Relaxed structures: CoFe

In CoFe, every Fe atom was replaced by Mo or W. Each began in the structure of CoFe, and the atoms and the lattice relaxed within its symmetry.

CoFe (Pm-3m), spin-polarized, relaxed in HSE12s (our DFT code):
{"group": "Pm-3m", "cell": {"a": 2.895}, "sites": [["Co", "1b", 0.5, 0.5, 0.5], ["Fe", "1a", 0, 0, 0]]}

CoMo (Pm-3m), spin-polarized, not the ground state, unstable to distortion according to a learned potential, relaxed in SCAN (VASP):
{"group": "Pm-3m", "cell": {"a": 2.994}, "sites": [["Co", "1b", 0.5, 0.5, 0.5], ["Mo", "1a", 0, 0, 0]]}

CoMo (Pm-3m), spin-polarized, not the ground state, unstable to distortion according to a learned potential, relaxed in HSE06 (our DFT code):
{"group": "Pm-3m", "cell": {"a": 3.0}, "sites": [["Co", "1b", 0.5, 0.5, 0.5], ["Mo", "1a", 0, 0, 0]]}

CoMo (Pm-3m), spin-polarized, not the ground state, unstable to distortion according to a learned potential, relaxed in HSE12s (our DFT code):
{"group": "Pm-3m", "cell": {"a": 3.006}, "sites": [["Co", "1b", 0.5, 0.5, 0.5], ["Mo", "1a", 0, 0, 0]]}

CoW (Pm-3m), spin-polarized, not the ground state, unstable to distortion according to a learned potential, relaxed in SCAN (VASP):
{"group": "Pm-3m", "cell": {"a": 2.981}, "sites": [["Co", "1b", 0.5, 0.5, 0.5], ["W", "1a", 0, 0, 0]]}

CoW (Pm-3m), spin-polarized, not the ground state, unstable to distortion according to a learned potential, relaxed in HSE12s (our DFT code):
{"group": "Pm-3m", "cell": {"a": 3.012}, "sites": [["Co", "1b", 0.5, 0.5, 0.5], ["W", "1a", 0, 0, 0]]}

CoW (Pm-3m), held on the lattice of CoFe, spin-polarized, relaxed in r2SCAN (our DFT code):
{"group": "Pm-3m", "cell": {"a": 2.838}, "sites": [["Co", "1b", 0.5, 0.5, 0.5], ["W", "1a", 0, 0, 0]]}

CoW (Pm-3m), held on the lattice of CoFe, spin-polarized, relaxed in PBEsol (GPAW):
{"group": "Pm-3m", "cell": {"a": 2.811}, "sites": [["Co", "1b", 0.5, 0.5, 0.5], ["W", "1a", 0, 0, 0]]}

CoW (Pm-3m), held on the lattice of CoFe, spin-polarized, relaxed in SCAN (VASP):
{"group": "Pm-3m", "cell": {"a": 2.822}, "sites": [["Co", "1b", 0.5, 0.5, 0.5], ["W", "1a", 0, 0, 0]]}

CoW (Pm-3m), held on the lattice of CoFe, spin-polarized, relaxed in HSE06 (our DFT code):
{"group": "Pm-3m", "cell": {"a": 2.869}, "sites": [["Co", "1b", 0.5, 0.5, 0.5], ["W", "1a", 0, 0, 0]]}

CoW (Pm-3m), held on the lattice of CoFe, spin-polarized, relaxed in HSE12s (our DFT code):
{"group": "Pm-3m", "cell": {"a": 2.895}, "sites": [["Co", "1b", 0.5, 0.5, 0.5], ["W", "1a", 0, 0, 0]]}
